Computed properties of VFeGe (P-62m)

VFeGe was built from CrFeGe (P-62m; itself made from CrCoAs by substitution) by replacing Cr by V.

PBEsol: plane-wave DFT, gave the structure
PET-OMat-S: machine-learned potential, relaxed for itself
r2SCAN: meta-GGA DFT, at the PBEsol geometry

Computing times, on virtual CPUs of a shared Intel Xeon (Granite Rapids) server
Method | k-points | One run
PBEsol | 6×6×10 | 2.7 min on 2 CPUs
r2SCAN | 6×6×10 | 6.3 min on 1 CPU
PET-OMat-S | n/a | under 1 s on 1 CPU
One run is the wall time to compute the 9-atom cell from scratch, at fixed geometry with those k-points, plus any analysis of its bands, orbitals and charges, which differs between methods.

The density of states is a broadened average over interpolated bands, and can be 20% or more from the value at the Fermi level itself. Bulk VFeGe was computed with parallel spins. At its relaxed geometry under PBEsol, the lower of two antiparallel starts ends within 15 meV per magnetic atom, so the true order is left open.

The crystal is hexagonal, P-62m (No. 189), with a = 6.348 Å, c = 3.246 Å. Its sites are V 3f (0, 0.5953, 0); Fe 3g (0, 0.2602, 1/2); Ge 2d (1/3, 2/3, 1/2), 1a (0, 0, 0).

Property | PBEsol | PET-OMat-S | r2SCAN
Formation energy (eV/atom) | −0.284 | −0.225 | n/a
Spin moment per atom (μB) | 0.52 | n/a | 0.55
Volume per atom (Å³) | 12.59 | 13.20 | n/a
Bulk modulus (GPa) | n/a | 157 | n/a
Density of states at E_F (states/eV per atom) | 0.65 | n/a | 0.56

It has no band gap in PBEsol, and the states at the Fermi level are mainly V d and Fe d.

At 0 K, PET-OMat-S finds no imaginary vibration in a supercell of 18 atoms.